Relaxed structures: NaBiZr2O6

In NaBiZr2O6, one Bi atom in 4 was replaced by Sn, Sb or Pb. All runs used one cell of 40 atoms, in which the atoms and the lattice relaxed.

NaBiZr2O6 (R3), relaxed in r2SCAN+rVV10:
{"group": "R3", "cell": {"a": 5.714, "c": 14.323}, "sites": [["Bi", "3a", 0, 0, 0.4892], ["Na", "3a", 0, 0, 0.0003], ["O", "9b", 0.0094, 0.4172, 0.5315], ["O", "9b", 0.025, 0.5962, 0.0392], ["Zr", "3a", 0, 0, 0.2674], ["Zr", "3a", 0, 0, 0.7719]]}

Sn substituting for Bi in NaBiZr2O6 (R3), 1 in 4, spin-polarized, relaxed in HSE06:
{"group": "R3", "cell": {"a": 11.394, "c": 14.397}, "sites": [["Bi", "9b", 0.1654, 0.3334, 0.8204], ["Na", "3a", 0, 0, 0.0001], ["Na", "9b", 0.0003, 0.4992, 0.0014], ["O", "9b", 0.0408, 0.3697, 0.1986], ["O", "9b", 0.0448, 0.872, 0.1984], ["O", "9b", 0.0486, 0.6782, 0.7059], ["O", "9b", 0.05, 0.18, "17/24"], ["O", "9b", 0.1272, 0.4486, 0.7061], ["O", "9b", 0.1386, 0.6691, 0.1965], ["O", "9b", 0.1519, 0.0347, 0.3735], ["O", "9b", 0.1646, 0.1238, 0.8652], ["Sn", "3a", 0, 0, 0.4796], ["Zr", "3a", 0, 0, 0.2665], ["Zr", "3a", 0, 0, 0.7739], ["Zr", "9b", 0.003, 0.5011, 0.2671], ["Zr", "9b", 0.1674, 0.3354, 0.1063]]}

Sn substituting for Bi in NaBiZr2O6 (R3), 1 in 4, spin-polarized, relaxed in PBEsol:
{"group": "R3", "cell": {"a": 11.368, "c": 14.346}, "sites": [["Bi", "9b", 0.0001, 0.4991, 0.4902], ["Na", "3a", 0, 0, 0.0007], ["Na", "9b", 0.0001, 0.4988, 0.0016], ["O", "9b", 0.0397, 0.3684, 0.1987], ["O", "9b", 0.0432, 0.8698, 0.1985], ["O", "9b", 0.0464, 0.6776, 0.7049], ["O", "9b", 0.048, 0.1793, 0.7075], ["O", "9b", 0.1284, 0.4506, 0.7047], ["O", "9b", 0.1414, 0.67, 0.1972], ["O", "9b", 0.1531, 0.0342, 0.3717], ["O", "9b", 0.164, 0.1261, 0.8656], ["Sn", "3a", 0, 0, 0.4822], ["Zr", "3a", 0, 0, 0.2672], ["Zr", "3a", 0, 0, 0.7726], ["Zr", "9b", 0.0031, 0.5014, 0.2682], ["Zr", "9b", 0.1671, 0.3352, 0.1048]]}

Sn substituting for Bi in NaBiZr2O6 (R3), 1 in 4, spin-polarized, relaxed in r2SCAN+rVV10:
{"group": "R3", "cell": {"a": 11.379, "c": 14.306}, "sites": [["Bi", "9b", 0.0004, 0.4988, 0.4905], ["Na", "3a", 0, 0, 0.9993], ["Na", "9b", 0.0001, 0.4989, 0.0007], ["O", "9b", 0.0393, 0.3679, 0.1986], ["O", "9b", 0.0439, 0.8701, 0.1988], ["O", "9b", 0.0452, 0.678, 0.7051], ["O", "9b", 0.0469, 0.1805, 0.708], ["O", "9b", 0.1304, 0.452, 0.7051], ["O", "9b", 0.141, 0.6703, 0.197], ["O", "9b", 0.1515, 0.0316, 0.3732], ["O", "9b", 0.1635, 0.1255, 0.8652], ["Sn", "3a", 0, 0, 0.482], ["Zr", "3a", 0, 0, 0.2669], ["Zr", "3a", 0, 0, 0.7716], ["Zr", "9b", 0.0029, 0.5016, 0.2677], ["Zr", "9b", 0.1672, 0.3352, 0.1046]]}

Sb substituting for Bi in NaBiZr2O6 (R3), 1 in 4, relaxed in HSE06:
{"group": "R3", "cell": {"a": 11.465, "c": 14.433}, "sites": [["Bi", "9b", 0.0019, 0.4993, 0.4844], ["Na", "3a", 0, 0, 0.9983], ["Na", "9b", 0.1666, 0.8314, 0.3347], ["O", "9b", 0.041, 0.3716, 0.1977], ["O", "9b", 0.0474, 0.8765, 0.2], ["O", "9b", 0.0527, 0.1809, 0.7069], ["O", "9b", 0.0534, 0.6779, 0.7058], ["O", "9b", 0.121, 0.6708, 0.1977], ["O", "9b", 0.127, 0.4484, 0.7068], ["O", "9b", 0.1486, 0.0356, 0.3787], ["O", "9b", 0.1619, 0.1208, 0.8634], ["Sb", "3a", 0, 0, 0.4755], ["Zr", "3a", 0, 0, 0.265], ["Zr", "3a", 0, 0, 0.7724], ["Zr", "9b", 0.0011, 0.5013, 0.7758], ["Zr", "9b", 0.166, 0.8323, 0.5989]]}

Sb substituting for Bi in NaBiZr2O6 (R3), 1 in 4, relaxed in PBEsol:
{"group": "R3", "cell": {"a": 11.419, "c": 14.357}, "sites": [["Bi", "9b", 0.0018, 0.5002, 0.488], ["Na", "3a", 0, 0, 0.999], ["Na", "9b", 0.1666, 0.8319, 0.3354], ["O", "9b", 0.0391, 0.3682, 0.1986], ["O", "9b", 0.0438, 0.8722, 0.2001], ["O", "9b", 0.0501, 0.18, 0.7057], ["O", "9b", 0.0501, 0.6769, 0.7043], ["O", "9b", 0.1262, 0.6706, 0.1971], ["O", "9b", 0.1289, 0.4511, 0.7056], ["O", "9b", 0.1494, 0.0329, 0.3774], ["O", "9b", 0.1618, 0.1234, 0.8637], ["Sb", "3a", 0, 0, 0.4795], ["Zr", "3a", 0, 0, 0.2662], ["Zr", "3a", 0, 0, 0.7707], ["Zr", "9b", 0.0002, 0.5006, 0.2666], ["Zr", "9b", 0.0006, 0.5007, 0.7737]]}

Sb substituting for Bi in NaBiZr2O6 (R3), 1 in 4, relaxed in r2SCAN:
{"group": "R3", "cell": {"a": 11.476, "c": 14.415}, "sites": [["Bi", "9b", 0.0021, 0.4997, 0.4865], ["Na", "3a", 0, 0, 0.9975], ["Na", "9b", 0.1665, 0.8317, 0.3341], ["O", "9b", 0.0396, 0.3696, 0.1982], ["O", "9b", 0.0459, 0.8744, 0.2003], ["O", "9b", 0.0506, 0.181, 0.7066], ["O", "9b", 0.0509, 0.6775, 0.7052], ["O", "9b", 0.123, 0.6711, 0.1977], ["O", "9b", 0.1292, 0.4507, 0.7064], ["O", "9b", 0.1484, 0.033, 0.3788], ["O", "9b", 0.1614, 0.1221, 0.8636], ["Sb", "3a", 0, 0, 0.4773], ["Zr", "3a", 0, 0, 0.2653], ["Zr", "3a", 0, 0, 0.7709], ["Zr", "9b", 0.0011, 0.5012, 0.7744], ["Zr", "9b", 0.1659, 0.8323, 0.5992]]}

Sb substituting for Bi in NaBiZr2O6 (R3), 1 in 4, relaxed in r2SCAN+rVV10:
{"group": "R3", "cell": {"a": 11.439, "c": 14.319}, "sites": [["Bi", "9b", 0.0021, 0.5, 0.4882], ["Na", "3a", 0, 0, 0.9978], ["Na", "9b", 0.1664, 0.8318, 0.3345], ["O", "9b", 0.0389, 0.3682, 0.1983], ["O", "9b", 0.045, 0.8731, 0.2004], ["O", "9b", 0.0492, 0.1813, 0.7063], ["O", "9b", 0.0492, 0.6774, 0.7046], ["O", "9b", 0.1248, 0.6711, 0.1972], ["O", "9b", 0.1309, 0.4523, 0.7059], ["O", "9b", 0.1481, 0.031, 0.3787], ["O", "9b", 0.1612, 0.123, 0.8633], ["Sb", "3a", 0, 0, 0.4792], ["Zr", "3a", 0, 0, 0.2657], ["Zr", "3a", 0, 0, 0.7698], ["Zr", "9b", 0.0009, 0.5009, 0.7735], ["Zr", "9b", 0.166, 0.8325, 0.5995]]}

Pb substituting for Bi in NaBiZr2O6 (R3), 1 in 4, spin-polarized, relaxed in HSE06:
{"group": "R3", "cell": {"a": 11.413, "c": 14.416}, "sites": [["Bi", "9b", 0.1657, 0.8309, 0.8209], ["Na", "3a", 0, 0, 0.0024], ["Na", "9b", 0.001, 0.5, 0.0005], ["O", "9b", 0.0432, 0.3728, 0.1977], ["O", "9b", 0.0433, 0.8716, 0.1964], ["O", "9b", 0.0485, 0.6793, 0.7074], ["O", "9b", 0.0498, 0.1787, 0.7079], ["O", "9b", 0.1285, 0.4488, 0.7059], ["O", "9b", 0.1358, 0.6711, 0.1991], ["O", "9b", 0.1581, 0.0402, 0.3678], ["O", "9b", 0.1646, 0.1254, 0.8661], ["Pb", "3a", 0, 0, 0.4889], ["Zr", "3a", 0, 0, 0.2678], ["Zr", "3a", 0, 0, 0.7748], ["Zr", "9b", 0.0016, 0.4991, 0.2683], ["Zr", "9b", 0.1656, 0.3349, 0.1052]]}

Pb substituting for Bi in NaBiZr2O6 (R3), 1 in 4, spin-polarized, relaxed in PBEsol:
{"group": "R3", "cell": {"a": 11.395, "c": 14.362}, "sites": [["Bi", "9b", 0.1663, 0.8319, 0.8237], ["Na", "3a", 0, 0, 0.0026], ["Na", "9b", 0.0008, 0.4999, 0.001], ["O", "9b", 0.0413, 0.371, 0.1976], ["O", "9b", 0.0418, 0.8698, 0.1968], ["O", "9b", 0.0472, 0.6787, 0.7061], ["O", "9b", 0.048, 0.1783, 0.7068], ["O", "9b", 0.1299, 0.4511, 0.7048], ["O", "9b", 0.1353, 0.6722, 0.1996], ["O", "9b", 0.1588, 0.0395, 0.3668], ["O", "9b", 0.1634, 0.1268, 0.8662], ["Pb", "3a", 0, 0, 0.4915], ["Zr", "3a", 0, 0, 0.2685], ["Zr", "3a", 0, 0, 0.7732], ["Zr", "9b", 0.001, 0.4994, 0.269], ["Zr", "9b", 0.1658, 0.3343, 0.1042]]}

Pb substituting for Bi in NaBiZr2O6 (R3), 1 in 4, spin-polarized, relaxed in r2SCAN:
{"group": "R3", "cell": {"a": 11.436, "c": 14.413}, "sites": [["Bi", "9b", 0.1657, 0.8311, 0.8227], ["Na", "3a", 0, 0, 0.0013], ["Na", "9b", 0.0007, 0.5, 0.9997], ["O", "9b", 0.0423, 0.3717, 0.1978], ["O", "9b", 0.0424, 0.8704, 0.1968], ["O", "9b", 0.047, 0.6792, 0.707], ["O", "9b", 0.048, 0.1787, 0.7074], ["O", "9b", 0.1305, 0.451, 0.7055], ["O", "9b", 0.1351, 0.672, 0.1997], ["O", "9b", 0.1583, 0.0387, 0.3675], ["O", "9b", 0.1637, 0.1262, 0.8662], ["Pb", "3a", 0, 0, 0.4912], ["Zr", "3a", 0, 0, 0.2683], ["Zr", "3a", 0, 0, 0.7734], ["Zr", "9b", 0.0011, 0.4991, 0.2685], ["Zr", "9b", 0.1656, 0.3346, 0.1043]]}

Pb substituting for Bi in NaBiZr2O6 (R3), 1 in 4, spin-polarized, relaxed in r2SCAN+rVV10:
{"group": "R3", "cell": {"a": 11.403, "c": 14.332}, "sites": [["Bi", "9b", 0.1661, 0.8315, 0.8241], ["Na", "3a", 0, 0, 0.0014], ["Na", "9b", 0.0007, 0.4999, 0.9998], ["O", "9b", 0.0418, 0.8695, 0.1967], ["O", "9b", 0.0418, 0.3708, 0.1978], ["O", "9b", 0.0457, 0.6793, 0.7066], ["O", "9b", 0.0467, 0.1789, 0.7072], ["O", "9b", 0.1319, 0.4523, 0.7053], ["O", "9b", 0.136, 0.6724, 0.1995], ["O", "9b", 0.1582, 0.0373, 0.3671], ["O", "9b", 0.1633, 0.1265, 0.8662], ["Pb", "3a", 0, 0, 0.4922], ["Zr", "3a", 0, 0, 0.2684], ["Zr", "3a", 0, 0, 0.7729], ["Zr", "9b", 0.0011, 0.4993, 0.2688], ["Zr", "9b", 0.1658, 0.3345, 0.1037]]}
